Computed properties of HfMo3S6Te2 (P3m1)

HfMo3S6Te2 was modelled from ZrMo3S6Te2 (P3m1; itself made from Mo2S3Te by substitution) by replacing Zr by Hf.

How was it computed?
The geometry is from rVV10 (420 eV cutoff) under symmetry constraints. Values from the hybrid HSE06+D3(BJ) and r2SCAN+D3(BJ) follow a separate relaxation.

Computing times, on virtual CPUs of a shared AMD EPYC server
Method | k-points | One run
rVV10 | 10×10×1 | 33 s on 1 CPU
r2SCAN+D3(BJ) | 10×10×1 | 31 s on 1 CPU
HSE06+D3(BJ) | 10×10×1 | 84 s on 4 CPUs
One run is the wall time to compute the 12-atom cell from scratch, at fixed geometry with those k-points, plus any analysis of its bands, orbitals and charges, which differs between methods.

The formation energy's elemental references include the S8 molecule. HSE06+D3(BJ): In tests on layered crystals, this functional made a layer's own lattice about 1% too small, and put the layers about 3% too close. HSE06+D3(BJ) tends to make a metal's bands too wide and its moments too large, so a GGA is often nearer to measurement. The density of states is a broadened average over interpolated bands, and can be 20% or more from the value at the Fermi level itself. The geometry comes from the rVV10 functional, which tends to make lattice constants too large, by up to about 3%.

Where are the atoms?
The crystal is trigonal, P3m1 (No. 156), with a = 3.399 Å, c = 25.485 Å. Its sites are S 1c (2/3, 1/3, 0.4353), 1c (2/3, 1/3, 0.3083), 1b (1/3, 2/3, 0.1910), 1c (2/3, 1/3, 0.9303), 1c (2/3, 1/3, 0.8109), 1b (1/3, 2/3, 0.6943); Hf 1b (1/3, 2/3, 0.3713); Mo 1c (2/3, 1/3, 0.1332), 1b (1/3, 2/3, 0.8706), 1c (2/3, 1/3, 0.6367); Te 1b (1/3, 2/3, 0.0574), 1b (1/3, 2/3, 0.5607).

What is known of its stability?
At 0 K, rVV10 finds no imaginary vibration at the zone centre.

What does the calculation predict?
Property | rVV10 | HSE06+D3(BJ) | r2SCAN+D3(BJ)
Formation energy (eV/atom) | −0.836 | −0.952 | −0.949
Volume per atom (Å³) | 21.25 | 19.06 | 20.53
Bulk modulus (GPa) | 50 | n/a | 51
Density of states within 0.4 eV of E_F (states/eV per atom) | 0.21 | 0.12 | 0.18
Shear modulus (GPa) | 26 | n/a | 30

It has no band gap in rVV10, and the states at the Fermi level are mainly Hf d, Mo d and S p. It has none in HSE06+D3(BJ) either.